Cubic YCo4P12 from first principles

The starting structure is that of LaOs4P12 (Im-3), with Os replaced by Co, and La replaced by Y.

VASP relaxed the atoms and the lattice in PBE, with PBE PAW potentials (P, Co, Y_sv), a 520 eV cutoff, Gaussian smearing of 0.1 eV and 5×5×5 k-points along the computed cell's own vectors. The spins are collinear and spin–orbit coupling is left out, so no moment has an orbital part. An atom's moment is the part within a sphere round it, so the atoms' moments needn't add up to the cell's.

Computing times, on virtual CPUs of a shared Intel Xeon server
Method | k-points | Work | Runs | Total CPU time
PBE (VASP) | 5×5×5 | 1 cell of 17 atoms, relaxed | 4 | 45 min
A total includes any relaxation, mostly from another method's geometry, and further runs for band edges, spin states, other properties or references, whose cells and meshes can differ.

The PBE formation energy is against the pure elements, each relaxed by the same method, and has no fitted corrections. In a test on known compounds, such values lay typically 0.05 eV per atom from measured enthalpies, and over 0.18 in one case of ten. It doesn't show whether the crystal is stable against other compounds.

The crystal is cubic, Im-3 (No. 204), with a = 7.793 Å. These and the sites are of the conventional cell, and the computed one has 17 atoms.

Element | Site | Position | Spin moment in PBE (μB)
P | 24g | 0, 0.3518, 0.1475 | 0.00
Co | 8c | 1/4, 1/4, 1/4 | 0.00
Y | 2a | 0, 0, 0 | 0.00

Property | Method and value
Net spin moment of the 17-atom cell | PBE gives 0.00 μB
Formation energy | PBE gives −0.550 eV/atom
Volume | PBE gives 13.92 Å³ per atom

In PBE the state given has no atom with a moment of 0.1 μB or more, and no gap or one of under 0.1 eV. Its spins started with sizes of 2.5 μB on Co. The crystal was first relaxed from a start with parallel spins, and two other patterns of signs were then tried at that geometry. Both ended with much the same moments as the first. An order that wasn't tried may lie lower. The relaxation kept the symmetry of the atoms and their starting spins. Any distortions of under 0.02 Å were then averaged out.